Relaxed structures: Mg2SnSiN4

Biaxial strain was applied to Mg2SnSiN4 in the (001) plane. Positive strain is tensile. Indices refer to the conventional cell of the ordered crystal (C2). The atoms and the rest of the lattice relaxed, so that the only stress is the imposed one.

Mg2SnSiN4 (C2), relaxed in r2SCAN (VASP):
{"group": "C2", "cell": {"a": 10.063, "b": 4.702, "c": 9.282, "beta": 117.74}, "sites": [["Mg", "4c", 0.1163, 0.8754, 0.4358], ["Mg", "4c", 0.1338, 0.8732, 0.94], ["N", "2a", 0, 0.6211, 0], ["N", "2b", 0, 0.5658, 0.5], ["N", "4c", 0.0207, 0.155, 0.7461], ["N", "4c", 0.2339, 0.597, 0.8421], ["N", "4c", 0.2354, 0.1582, 0.6238], ["Si", "4c", 0.1225, 0.3719, 0.6776], ["Sn", "4c", 0.1281, 0.3758, 0.1995]]}

Mg2SnSiN4 (C2), +1.2% biaxial strain in the (001) plane, relaxed in r2SCAN (VASP):
{"group": "C2", "cell": {"a": 10.185, "b": 4.758, "c": 9.186, "beta": 117.69}, "sites": [["Mg", "4c", 0.1158, 0.8753, 0.4352], ["Mg", "4c", 0.1336, 0.8718, 0.94], ["N", "2a", 0, 0.6207, 0], ["N", "2b", 0, 0.5651, 0.5], ["N", "4c", 0.0214, 0.1568, 0.7466], ["N", "4c", 0.2345, 0.5979, 0.8419], ["N", "4c", 0.2352, 0.1586, 0.6236], ["Si", "4c", 0.123, 0.3717, 0.6778], ["Sn", "4c", 0.1282, 0.3749, 0.2001]]}

Mg2SnSiN4 (C2), +1.2% biaxial strain in the (001) plane, relaxed in PBE (VASP):
{"group": "C2", "cell": {"a": 10.263, "b": 4.8, "c": 9.274, "beta": 117.74}, "sites": [["Mg", "4c", 0.1158, 0.8754, 0.4352], ["Mg", "4c", 0.1337, 0.8718, 0.9401], ["N", "2a", 0, 0.6212, 0], ["N", "2b", 0, 0.5649, 0.5], ["N", "4c", 0.0216, 0.1567, 0.7467], ["N", "4c", 0.2343, 0.5975, 0.8418], ["N", "4c", 0.235, 0.1589, 0.6234], ["Si", "4c", 0.1229, 0.3717, 0.6777], ["Sn", "4c", 0.1282, 0.375, 0.2]]}

Mg2SnSiN4 (C2), +2.4% biaxial strain in the (001) plane, relaxed in r2SCAN (VASP):
{"group": "C2", "cell": {"a": 10.307, "b": 4.815, "c": 9.085, "beta": 117.61}, "sites": [["Mg", "4c", 0.1153, 0.8754, 0.4347], ["Mg", "4c", 0.1335, 0.8706, 0.9401], ["N", "2a", 0, 0.6203, 0], ["N", "2b", 0, 0.5645, 0.5], ["N", "4c", 0.022, 0.1584, 0.7471], ["N", "4c", 0.2351, 0.159, 0.6234], ["N", "4c", 0.2351, 0.5985, 0.8416], ["Si", "4c", 0.1235, 0.3715, 0.6779], ["Sn", "4c", 0.1283, 0.3742, 0.2008]]}

Mg2SnSiN4 (C2), +2.4% biaxial strain in the (001) plane, relaxed in PBE (VASP):
{"group": "C2", "cell": {"a": 10.386, "b": 4.856, "c": 9.176, "beta": 117.68}, "sites": [["Mg", "4c", 0.1154, 0.8755, 0.4347], ["Mg", "4c", 0.1336, 0.8706, 0.9401], ["N", "2a", 0, 0.6209, 0], ["N", "2b", 0, 0.5642, 0.5], ["N", "4c", 0.0222, 0.1583, 0.7471], ["N", "4c", 0.2348, 0.5981, 0.8416], ["N", "4c", 0.2348, 0.1593, 0.6232], ["Si", "4c", 0.1233, 0.3715, 0.6779], ["Sn", "4c", 0.1283, 0.3743, 0.2006]]}

Mg2SnSiN4 (C2), +3.6% biaxial strain in the (001) plane, relaxed in r2SCAN (VASP):
{"group": "C2", "cell": {"a": 10.429, "b": 4.871, "c": 8.979, "beta": 117.5}, "sites": [["Mg", "4c", 0.1149, 0.8756, 0.4343], ["Mg", "4c", 0.1333, 0.8695, 0.9401], ["N", "2a", 0, 0.6199, 0], ["N", "2b", 0, 0.5637, 0.5], ["N", "4c", 0.0225, 0.1598, 0.7476], ["N", "4c", 0.2349, 0.1593, 0.6232], ["N", "4c", 0.2356, 0.5991, 0.8413], ["Si", "4c", 0.1239, 0.3713, 0.6781], ["Sn", "4c", 0.1284, 0.3735, 0.2014]]}

Mg2SnSiN4 (C2), +3.6% biaxial strain in the (001) plane, relaxed in PBE (VASP):
{"group": "C2", "cell": {"a": 10.509, "b": 4.913, "c": 9.073, "beta": 117.58}, "sites": [["Mg", "4c", 0.115, 0.8757, 0.4344], ["Mg", "4c", 0.1335, 0.8695, 0.9401], ["N", "2a", 0, 0.6205, 0], ["N", "2b", 0, 0.5635, 0.5], ["N", "4c", 0.0228, 0.1596, 0.7476], ["N", "4c", 0.2346, 0.1596, 0.623], ["N", "4c", 0.2352, 0.5986, 0.8414], ["Si", "4c", 0.1237, 0.3713, 0.678], ["Sn", "4c", 0.1284, 0.3737, 0.2012]]}

Mg2SnSiN4 (C2), +3.6% biaxial strain in the (001) plane, other dimensions held, relaxed in r2SCAN (VASP):
{"group": "C2", "cell": {"a": 10.426, "b": 4.871, "c": 9.355, "beta": 118.58}, "sites": [["Mg", "4c", 0.1161, 0.8763, 0.435], ["Mg", "4c", 0.1333, 0.8698, 0.9398], ["N", "2a", 0, 0.6177, 0], ["N", "2b", 0, 0.5623, 0.5], ["N", "4c", 0.0213, 0.1617, 0.7466], ["N", "4c", 0.2344, 0.1588, 0.6258], ["N", "4c", 0.2349, 0.5983, 0.8407], ["Si", "4c", 0.1228, 0.3713, 0.6781], ["Sn", "4c", 0.1284, 0.3738, 0.2]]}

Mg2SnSiN4 (C2), +3.6% biaxial strain in the (001) plane, other dimensions held, relaxed in PBE (VASP):
{"group": "C2", "cell": {"a": 10.507, "b": 4.913, "c": 9.442, "beta": 118.63}, "sites": [["Mg", "4c", 0.1161, 0.8765, 0.435], ["Mg", "4c", 0.1334, 0.8698, 0.9398], ["N", "2a", 0, 0.6184, 0], ["N", "2b", 0, 0.5621, 0.5], ["N", "4c", 0.0216, 0.1613, 0.7467], ["N", "4c", 0.2341, 0.1592, 0.6255], ["N", "4c", 0.2346, 0.5977, 0.8407], ["Si", "4c", 0.1227, 0.3713, 0.678], ["Sn", "4c", 0.1285, 0.374, 0.1999]]}
